Relaxed structures: Ba2Lu2O5

In Ba2Lu2O5, every Ba atom was replaced by Ca, Sr or Pb. Each began in the structure of Ba2Lu2O5, and the atoms and the lattice relaxed within its symmetry.

Ba2Lu2O5 (P4/mmm), relaxed in HSE06 (our DFT code):
{"group": "P4/mmm", "cell": {"a": 4.311, "c": 8.357}, "sites": [["Ba", "1a", 0, 0, 0], ["Ba", "1b", 0, 0, 0.5], ["Lu", "2h", 0.5, 0.5, 0.2467], ["O", "1c", 0.5, 0.5, 0], ["O", "4i", 0, 0.5, 0.288]]}

Ba2Lu2O5 (P4/mmm), relaxed in PBEsol (our DFT code):
{"group": "P4/mmm", "cell": {"a": 4.281, "c": 8.255}, "sites": [["Ba", "1a", 0, 0, 0], ["Ba", "1b", 0, 0, 0.5], ["Lu", "2h", 0.5, 0.5, 0.2477], ["O", "1c", 0.5, 0.5, 0], ["O", "4i", 0, 0.5, 0.2886]]}

Ba2Lu2O5 (P4/mmm), relaxed in SOGGA (VASP):
{"group": "P4/mmm", "cell": {"a": 4.281, "c": 8.226}, "sites": [["Ba", "1a", 0, 0, 0], ["Ba", "1b", 0, 0, 0.5], ["Lu", "2h", 0.5, 0.5, 0.2487], ["O", "1c", 0.5, 0.5, 0], ["O", "4i", 0, 0.5, 0.2893]]}

Ba2Lu2O5 (P4/mmm), relaxed in HISS+SOC (our DFT code):
{"group": "P4/mmm", "cell": {"a": 4.298, "c": 8.325}, "sites": [["Ba", "1a", 0, 0, 0], ["Ba", "1b", 0, 0, 0.5], ["Lu", "2h", 0.5, 0.5, 0.2468], ["O", "1c", 0.5, 0.5, 0], ["O", "4i", 0, 0.5, 0.2875]]}

Ba2Lu2O5 (P4/mmm), relaxed in WC (SIESTA):
{"group": "P4/mmm", "cell": {"a": 4.287, "c": 8.255}, "sites": [["Ba", "1a", 0, 0, 0], ["Ba", "1b", 0, 0, 0.5], ["Lu", "2h", 0.5, 0.5, 0.248], ["O", "1c", 0.5, 0.5, 0], ["O", "4i", 0, 0.5, 0.2885]]}

Ca2Lu2O5 (P4/mmm), unstable to distortion according to a learned potential, relaxed in PBEsol (our DFT code):
{"group": "P4/mmm", "cell": {"a": 4.149, "c": 7.818}, "sites": [["Ca", "1a", 0, 0, 0], ["Ca", "1b", 0, 0, 0.5], ["Lu", "2h", 0.5, 0.5, 0.2621], ["O", "1c", 0.5, 0.5, 0], ["O", "4i", 0, 0.5, 0.3131]]}

Ca2Lu2O5 (P4/mmm), unstable to distortion according to a learned potential, relaxed in r2SCAN (our DFT code):
{"group": "P4/mmm", "cell": {"a": 4.17, "c": 7.84}, "sites": [["Ca", "1a", 0, 0, 0], ["Ca", "1b", 0, 0, 0.5], ["Lu", "2h", 0.5, 0.5, 0.262], ["O", "1c", 0.5, 0.5, 0], ["O", "4i", 0, 0.5, 0.3114]]}

Ca2Lu2O5 (P4/mmm), unstable to distortion according to a learned potential, relaxed in SOGGA (VASP):
{"group": "P4/mmm", "cell": {"a": 4.153, "c": 7.809}, "sites": [["Ca", "1a", 0, 0, 0], ["Ca", "1b", 0, 0, 0.5], ["Lu", "2h", 0.5, 0.5, 0.2625], ["O", "1c", 0.5, 0.5, 0], ["O", "4i", 0, 0.5, 0.3133]]}

Ca2Lu2O5 (P4/mmm), unstable to distortion according to a learned potential, relaxed in HISS+SOC (our DFT code):
{"group": "P4/mmm", "cell": {"a": 4.171, "c": 7.842}, "sites": [["Ca", "1a", 0, 0, 0], ["Ca", "1b", 0, 0, 0.5], ["Lu", "2h", 0.5, 0.5, 0.2621], ["O", "1c", 0.5, 0.5, 0], ["O", "4i", 0, 0.5, 0.31]]}

Ca2Lu2O5 (P4/mmm), unstable to distortion according to a learned potential, relaxed in WC (SIESTA):
{"group": "P4/mmm", "cell": {"a": 4.152, "c": 7.811}, "sites": [["Ca", "1a", 0, 0, 0], ["Ca", "1b", 0, 0, 0.5], ["Lu", "2h", 0.5, 0.5, 0.2625], ["O", "1c", 0.5, 0.5, 0], ["O", "4i", 0, 0.5, 0.3135]]}

Sr2Lu2O5 (P4/mmm), unstable to distortion according to a learned potential, relaxed in PBEsol (our DFT code):
{"group": "P4/mmm", "cell": {"a": 4.217, "c": 7.969}, "sites": [["Lu", "2h", 0.5, 0.5, 0.2564], ["O", "1c", 0.5, 0.5, 0], ["O", "4i", 0, 0.5, 0.3011], ["Sr", "1a", 0, 0, 0], ["Sr", "1b", 0, 0, 0.5]]}

Sr2Lu2O5 (P4/mmm), unstable to distortion according to a learned potential, relaxed in r2SCAN (our DFT code):
{"group": "P4/mmm", "cell": {"a": 4.239, "c": 8.009}, "sites": [["Lu", "2h", 0.5, 0.5, 0.2559], ["O", "1c", 0.5, 0.5, 0], ["O", "4i", 0, 0.5, 0.2995], ["Sr", "1a", 0, 0, 0], ["Sr", "1b", 0, 0, 0.5]]}

Sr2Lu2O5 (P4/mmm), unstable to distortion according to a learned potential, relaxed in SOGGA (VASP):
{"group": "P4/mmm", "cell": {"a": 4.222, "c": 7.958}, "sites": [["Lu", "2h", 0.5, 0.5, 0.257], ["O", "1c", 0.5, 0.5, 0], ["O", "4i", 0, 0.5, 0.3012], ["Sr", "1a", 0, 0, 0], ["Sr", "1b", 0, 0, 0.5]]}

Sr2Lu2O5 (P4/mmm), unstable to distortion according to a learned potential, relaxed in HISS+SOC (our DFT code):
{"group": "P4/mmm", "cell": {"a": 4.232, "c": 8.014}, "sites": [["Lu", "2h", 0.5, 0.5, 0.256], ["O", "1c", 0.5, 0.5, 0], ["O", "4i", 0, 0.5, 0.2996], ["Sr", "1a", 0, 0, 0], ["Sr", "1b", 0, 0, 0.5]]}

Sr2Lu2O5 (P4/mmm), unstable to distortion according to a learned potential, relaxed in WC (SIESTA):
{"group": "P4/mmm", "cell": {"a": 4.22, "c": 7.959}, "sites": [["Lu", "2h", 0.5, 0.5, 0.2569], ["O", "1c", 0.5, 0.5, 0], ["O", "4i", 0, 0.5, 0.3013], ["Sr", "1a", 0, 0, 0], ["Sr", "1b", 0, 0, 0.5]]}

Pb2Lu2O5 (P4/mmm), unstable to distortion according to a learned potential, relaxed in PBEsol (our DFT code):
{"group": "P4/mmm", "cell": {"a": 4.225, "c": 8.064}, "sites": [["Lu", "2h", 0.5, 0.5, 0.253], ["O", "1c", 0.5, 0.5, 0], ["O", "4i", 0, 0.5, 0.2991], ["Pb", "1a", 0, 0, 0], ["Pb", "1b", 0, 0, 0.5]]}

Pb2Lu2O5 (P4/mmm), unstable to distortion according to a learned potential, relaxed in r2SCAN (our DFT code):
{"group": "P4/mmm", "cell": {"a": 4.248, "c": 8.098}, "sites": [["Lu", "2h", 0.5, 0.5, 0.2528], ["O", "1c", 0.5, 0.5, 0], ["O", "4i", 0, 0.5, 0.2971], ["Pb", "1a", 0, 0, 0], ["Pb", "1b", 0, 0, 0.5]]}

Pb2Lu2O5 (P4/mmm), unstable to distortion according to a learned potential, relaxed in SOGGA (VASP):
{"group": "P4/mmm", "cell": {"a": 4.227, "c": 8.029}, "sites": [["Lu", "2h", 0.5, 0.5, 0.2541], ["O", "1c", 0.5, 0.5, 0], ["O", "4i", 0, 0.5, 0.2999], ["Pb", "1a", 0, 0, 0], ["Pb", "1b", 0, 0, 0.5]]}

Pb2Lu2O5 (P4/mmm), unstable to distortion according to a learned potential, relaxed in HISS+SOC (our DFT code):
{"group": "P4/mmm", "cell": {"a": 4.24, "c": 8.084}, "sites": [["Lu", "2h", 0.5, 0.5, 0.2534], ["O", "1c", 0.5, 0.5, 0], ["O", "4i", 0, 0.5, 0.2972], ["Pb", "1a", 0, 0, 0], ["Pb", "1b", 0, 0, 0.5]]}

Pb2Lu2O5 (P4/mmm), unstable to distortion according to a learned potential, relaxed in WC (SIESTA):
{"group": "P4/mmm", "cell": {"a": 4.234, "c": 8.053}, "sites": [["Lu", "2h", 0.5, 0.5, 0.2536], ["O", "1c", 0.5, 0.5, 0], ["O", "4i", 0, 0.5, 0.2991], ["Pb", "1a", 0, 0, 0], ["Pb", "1b", 0, 0, 0.5]]}

Pb2Lu2O5 (P4/mmm), held on the lattice of Ba2Lu2O5, relaxed in HSE06 (our DFT code):
{"group": "P4/mmm", "cell": {"a": 4.311, "c": 8.357}, "sites": [["Lu", "2h", 0.5, 0.5, 0.2496], ["O", "1c", 0.5, 0.5, 0], ["O", "4i", 0, 0.5, 0.2951], ["Pb", "1a", 0, 0, 0], ["Pb", "1b", 0, 0, 0.5]]}

Pb2Lu2O5 (P4/mmm), held on the lattice of Ba2Lu2O5, relaxed in PBEsol (our DFT code):
{"group": "P4/mmm", "cell": {"a": 4.281, "c": 8.255}, "sites": [["Lu", "2h", 0.5, 0.5, 0.2502], ["O", "1c", 0.5, 0.5, 0], ["O", "4i", 0, 0.5, 0.2971], ["Pb", "1a", 0, 0, 0], ["Pb", "1b", 0, 0, 0.5]]}

Pb2Lu2O5 (P4/mmm), held on the lattice of Ba2Lu2O5, relaxed in r2SCAN (our DFT code):
{"group": "P4/mmm", "cell": {"a": 4.307, "c": 8.33}, "sites": [["Lu", "2h", 0.5, 0.5, 0.2493], ["O", "1c", 0.5, 0.5, 0], ["O", "4i", 0, 0.5, 0.295], ["Pb", "1a", 0, 0, 0], ["Pb", "1b", 0, 0, 0.5]]}

Pb2Lu2O5 (P4/mmm), held on the lattice of Ba2Lu2O5, relaxed in SOGGA (VASP):
{"group": "P4/mmm", "cell": {"a": 4.281, "c": 8.224}, "sites": [["Lu", "2h", 0.5, 0.5, 0.2513], ["O", "1c", 0.5, 0.5, 0], ["O", "4i", 0, 0.5, 0.298], ["Pb", "1a", 0, 0, 0], ["Pb", "1b", 0, 0, 0.5]]}

Pb2Lu2O5 (P4/mmm), held on the lattice of Ba2Lu2O5, relaxed in HISS+SOC (our DFT code):
{"group": "P4/mmm", "cell": {"a": 4.298, "c": 8.325}, "sites": [["Lu", "2h", 0.5, 0.5, 0.2499], ["O", "1c", 0.5, 0.5, 0], ["O", "4i", 0, 0.5, 0.2952], ["Pb", "1a", 0, 0, 0], ["Pb", "1b", 0, 0, 0.5]]}

Pb2Lu2O5 (P4/mmm), held on the lattice of Ba2Lu2O5, relaxed in WC (SIESTA):
{"group": "P4/mmm", "cell": {"a": 4.287, "c": 8.254}, "sites": [["Lu", "2h", 0.5, 0.5, 0.2508], ["O", "1c", 0.5, 0.5, 0], ["O", "4i", 0, 0.5, 0.2977], ["Pb", "1a", 0, 0, 0], ["Pb", "1b", 0, 0, 0.5]]}
